Relaxed structures: In3Ga2AsSb4

The amount of Pb in In3Ga2AsSb4 was varied, by putting it in place of one In atom (site 1 of 3) in cells of 30 and 20 atoms. In each cell the atoms and the lattice relaxed.

In3Ga2AsSb4 (R3m), relaxed in PBEsol (VASP):
{"group": "R3m", "cell": {"a": 4.44, "c": 54.529}, "sites": [["As", "3a", 0, 0, 0.7472], ["Ga", "3a", 0, 0, 0.4021], ["Ga", "3a", 0, 0, 0.6009], ["In", "3a", 0, 0, 0.001], ["In", "3a", 0, 0, 0.1997], ["In", "3a", 0, 0, 0.7956], ["Sb", "3a", 0, 0, 0.1484], ["Sb", "3a", 0, 0, 0.3535], ["Sb", "3a", 0, 0, 0.5523], ["Sb", "3a", 0, 0, 0.9493]]}

In3Ga2AsSb4 (R3m), relaxed in LDA (CP2K):
{"group": "R3m", "cell": {"a": 4.403, "c": 54.06}, "sites": [["As", "3a", 0, 0, 0.7473], ["Ga", "3a", 0, 0, 0.402], ["Ga", "3a", 0, 0, 0.6008], ["In", "3a", 0, 0, 0.001], ["In", "3a", 0, 0, 0.1997], ["In", "3a", 0, 0, 0.7957], ["Sb", "3a", 0, 0, 0.1484], ["Sb", "3a", 0, 0, 0.3534], ["Sb", "3a", 0, 0, 0.5523], ["Sb", "3a", 0, 0, 0.9493]]}

Pb substituting for In (site 1 of 3) in In3Ga2AsSb4 (R3m), 11.1% Pb, relaxed in PBEsol (VASP):
30
Lattice="6.6923 -3.8638 0.0002 -0.0011 7.7257 -0.0001 -2.2303 1.2877 18.2198" pbc="T T T"
Sb 4.46 -0.001 2.802
Sb 2.23 3.863 2.802
Sb -0.001 0 2.884
Ga 2.248 -1.298 3.641
Ga -0.001 2.598 3.64
Ga 4.441 2.563 3.64
Sb 2.23 -1.287 6.284
Sb 0.002 2.577 6.283
Sb 4.46 2.572 6.283
In 4.462 -2.576 7.318
In 2.23 1.287 7.327
In -0.001 5.151 7.327
Sb 4.463 -2.577 10.119
Sb 2.23 1.287 10.129
Sb -0.001 5.151 10.128
In -0.003 0.001 11.169
In 4.461 -0.005 11.165
In 2.233 3.865 11.165
As 0.002 -0.001 13.811
As 4.464 -0.002 13.808
As 2.232 3.861 13.808
Ga 2.245 -1.296 14.35
Ga -0.01 2.568 14.351
Ga 4.462 2.587 14.351
Sb 2.164 -1.249 17.044
Sb 4.461 2.497 17.046
Sb 0.067 2.614 17.046
Pb 4.46 -2.575 18.164
In 2.23 1.287 18.204
In -0.001 5.151 18.204

Pb substituting for In (site 1 of 3) in In3Ga2AsSb4 (R3m), 11.1% Pb, relaxed in LDA (CP2K):
30
Lattice="6.6337 -3.8299 0.0005 -0.0012 7.6578 -0.0002 -2.2102 1.2761 18.0351" pbc="T T T"
Sb 0.002 -0.001 2.833
Sb 4.423 -0.002 2.772
Sb 2.212 3.829 2.772
Ga 2.23 -1.287 3.598
Ga 4.405 2.541 3.595
Ga 0.001 2.572 3.594
Sb 2.209 -1.275 6.217
Sb 0 2.55 6.215
Sb 4.424 2.552 6.215
In 4.421 -2.553 7.245
In 2.212 1.278 7.247
In -0.001 5.103 7.247
Sb 4.422 -2.553 10.023
Sb 2.211 1.276 10.024
Sb -0.001 5.105 10.024
In -0.001 0.001 11.052
In 4.422 -0.001 11.053
In 2.211 3.829 11.053
As 0.003 -0.002 13.675
As 4.424 0.002 13.676
As 2.209 3.826 13.676
Ga 2.227 -1.286 14.212
Ga -0.015 2.543 14.213
Ga 4.423 2.57 14.213
Sb 2.167 -1.251 16.885
Sb 4.423 2.5 16.886
Sb 0.046 2.578 16.886
Pb 4.423 -2.553 17.979
In 2.211 1.275 18.017
In 0 5.105 18.016

Pb substituting for In (site 1 of 3) in In3Ga2AsSb4 (R3m), 16.7% Pb, relaxed in PBEsol (VASP):
20
Lattice="-4.4498 0 0 2.2249 -3.8537 0 0 2.5691 36.8421" pbc="T T T"
Sb 0 0 3.038
Ga -2.225 -1.285 3.857
Sb -2.225 -1.285 6.501
In 0 -2.569 7.558
Sb 0 -2.569 10.358
In 0 0 11.411
As 0 0 14.048
Ga -2.225 -1.285 14.688
Sb -2.225 -1.285 17.341
In 0 -2.569 18.378
Sb -2.225 1.285 21.196
Ga 0 0 22.016
Sb 0 0 24.663
In -2.225 -1.285 25.709
Sb -2.225 -1.285 28.511
In -2.225 1.285 29.566
As -2.225 1.285 32.219
Ga 0 0 32.734
Sb 0 0 35.438
Pb -2.225 -1.285 36.82

Pb substituting for In (site 1 of 3) in In3Ga2AsSb4 (R3m), 16.7% Pb, relaxed in LDA (CP2K):
20
Lattice="-4.4132 0 0 2.2066 -3.822 0 0 2.548 36.4143" pbc="T T T"
Sb 0 0 2.962
Ga -2.207 -1.274 3.773
Sb -2.207 -1.274 6.391
In 0 -2.548 7.436
Sb 0 -2.548 10.213
In 0 0 11.251
As 0 0 13.869
Ga -2.207 -1.274 14.509
Sb -2.207 -1.274 17.137
In 0 -2.548 18.164
Sb -2.207 1.274 20.958
Ga 0 0 21.772
Sb 0 0 24.396
In -2.207 -1.274 25.428
Sb -2.207 -1.274 28.21
In -2.207 1.274 29.249
As -2.207 1.274 31.885
Ga 0 0 32.386
Sb 0 0 35.076
Pb -2.207 -1.274 36.389
